Relaxed structures: FeRhNi6

In FeRhNi6, one Fe atom in 4 was replaced by Mn, Co or Ru. All runs used one cell of 32 atoms, in which the atoms and the lattice relaxed.

FeRhNi6 (P4/mmm), spin-polarized, relaxed in PBEsol:
{"group": "P4/mmm", "cell": {"a": 5.007, "c": 3.511}, "sites": [["Fe", "1a", 0, 0, 0], ["Ni", "2f", 0, 0.5, 0], ["Ni", "4k", 0.2454, 0.2454, 0.5], ["Rh", "1c", 0.5, 0.5, 0]]}

Mn substituting for Fe in FeRhNi6 (P4/mmm), 1 in 4, spin-polarized, relaxed in PBEsol:
{"group": "I4/mmm", "cell": {"a": 7.084, "c": 14.072}, "sites": [["Fe", "2b", 0, 0, 0.5], ["Fe", "4e", 0, 0, 0.2494], ["Mn", "2a", 0, 0, 0], ["Ni", "8f", 0.25, 0.25, 0.25], ["Ni", "8h", 0.2483, 0.2483, 0.5], ["Ni", "16n", 0, 0.2454, 0.3747], ["Ni", "16n", 0, 0.247, 0.1257], ["Rh", "4c", 0, 0.5, 0], ["Rh", "4d", 0, 0.5, 0.25]]}

Co substituting for Fe in FeRhNi6 (P4/mmm), 1 in 4, spin-polarized, relaxed in PBEsol:
{"group": "I4/mmm", "cell": {"a": 7.074, "c": 14.037}, "sites": [["Co", "2a", 0, 0, 0], ["Fe", "2b", 0, 0, 0.5], ["Fe", "4e", 0, 0, 0.2502], ["Ni", "8f", 0.25, 0.25, 0.25], ["Ni", "8h", 0.249, 0.249, 0], ["Ni", "16n", 0, 0.2448, 0.1249], ["Ni", "16n", 0, 0.2452, 0.3753], ["Rh", "4c", 0, 0.5, 0], ["Rh", "4d", 0, 0.5, 0.25]]}

Ru substituting for Fe in FeRhNi6 (P4/mmm), 1 in 4, spin-polarized, relaxed in PBEsol:
{"group": "I4/mmm", "cell": {"a": 7.087, "c": 14.095}, "sites": [["Fe", "2b", 0, 0, 0.5], ["Fe", "4e", 0, 0, 0.2496], ["Ni", "8f", 0.25, 0.25, 0.25], ["Ni", "8h", 0.2483, 0.2483, 0.5], ["Ni", "16n", 0, 0.2444, 0.375], ["Ni", "16n", 0, 0.248, 0.1262], ["Rh", "4c", 0, 0.5, 0], ["Rh", "4d", 0, 0.5, 0.25], ["Ru", "2a", 0, 0, 0]]}
